Relaxed structures: Ti3Ge

In Ti3Ge, every Ti atom was replaced by Zr, Nb or Hf. Each began in the structure of Ti3Ge, and the atoms and the lattice relaxed within its symmetry.

Ti3Ge (Pm-3m), relaxed in mBEEF (VASP):
{"group": "Pm-3m", "cell": {"a": 3.982}, "sites": [["Ge", "1a", 0, 0, 0], ["Ti", "3c", 0, 0.5, 0.5]]}

Ti3Ge (Pm-3m), relaxed in r2SCAN+rVV10 (our DFT code):
{"group": "Pm-3m", "cell": {"a": 3.986}, "sites": [["Ge", "1a", 0, 0, 0], ["Ti", "3c", 0, 0.5, 0.5]]}

Zr3Ge (Pm-3m), relaxed in r2SCAN (our DFT code):
{"group": "Pm-3m", "cell": {"a": 4.334}, "sites": [["Ge", "1a", 0, 0, 0], ["Zr", "3c", 0, 0.5, 0.5]]}

Zr3Ge (Pm-3m), relaxed in PBEsol (our DFT code):
{"group": "Pm-3m", "cell": {"a": 4.284}, "sites": [["Ge", "1a", 0, 0, 0], ["Zr", "3c", 0, 0.5, 0.5]]}

Zr3Ge (Pm-3m), relaxed in mBEEF (VASP):
{"group": "Pm-3m", "cell": {"a": 4.302}, "sites": [["Ge", "1a", 0, 0, 0], ["Zr", "3c", 0, 0.5, 0.5]]}

Zr3Ge (Pm-3m), relaxed in r2SCAN+rVV10 (our DFT code):
{"group": "Pm-3m", "cell": {"a": 4.32}, "sites": [["Ge", "1a", 0, 0, 0], ["Zr", "3c", 0, 0.5, 0.5]]}

Nb3Ge (Pm-3m), relaxed in mBEEF (VASP):
{"group": "Pm-3m", "cell": {"a": 4.062}, "sites": [["Ge", "1a", 0, 0, 0], ["Nb", "3c", 0, 0.5, 0.5]]}

Nb3Ge (Pm-3m), relaxed in r2SCAN+rVV10 (our DFT code):
{"group": "Pm-3m", "cell": {"a": 4.077}, "sites": [["Ge", "1a", 0, 0, 0], ["Nb", "3c", 0, 0.5, 0.5]]}

Hf3Ge (Pm-3m), relaxed in r2SCAN (our DFT code):
{"group": "Pm-3m", "cell": {"a": 4.286}, "sites": [["Ge", "1a", 0, 0, 0], ["Hf", "3c", 0, 0.5, 0.5]]}

Hf3Ge (Pm-3m), relaxed in PBEsol (our DFT code):
{"group": "Pm-3m", "cell": {"a": 4.251}, "sites": [["Ge", "1a", 0, 0, 0], ["Hf", "3c", 0, 0.5, 0.5]]}

Hf3Ge (Pm-3m), relaxed in mBEEF (VASP):
{"group": "Pm-3m", "cell": {"a": 4.237}, "sites": [["Ge", "1a", 0, 0, 0], ["Hf", "3c", 0, 0.5, 0.5]]}

Hf3Ge (Pm-3m), relaxed in r2SCAN+rVV10 (our DFT code):
{"group": "Pm-3m", "cell": {"a": 4.27}, "sites": [["Ge", "1a", 0, 0, 0], ["Hf", "3c", 0, 0.5, 0.5]]}

Zr3Ge (Pm-3m), held on the lattice of Ti3Ge, relaxed in r2SCAN (our DFT code):
{"group": "Pm-3m", "cell": {"a": 3.997}, "sites": [["Ge", "1a", 0, 0, 0], ["Zr", "3c", 0, 0.5, 0.5]]}

Zr3Ge (Pm-3m), held on the lattice of Ti3Ge, relaxed in PBEsol (our DFT code):
{"group": "Pm-3m", "cell": {"a": 3.959}, "sites": [["Ge", "1a", 0, 0, 0], ["Zr", "3c", 0, 0.5, 0.5]]}

Zr3Ge (Pm-3m), held on the lattice of Ti3Ge, relaxed in mBEEF (VASP):
{"group": "Pm-3m", "cell": {"a": 3.982}, "sites": [["Ge", "1a", 0, 0, 0], ["Zr", "3c", 0, 0.5, 0.5]]}

Zr3Ge (Pm-3m), held on the lattice of Ti3Ge, relaxed in r2SCAN+rVV10 (our DFT code):
{"group": "Pm-3m", "cell": {"a": 3.986}, "sites": [["Ge", "1a", 0, 0, 0], ["Zr", "3c", 0, 0.5, 0.5]]}
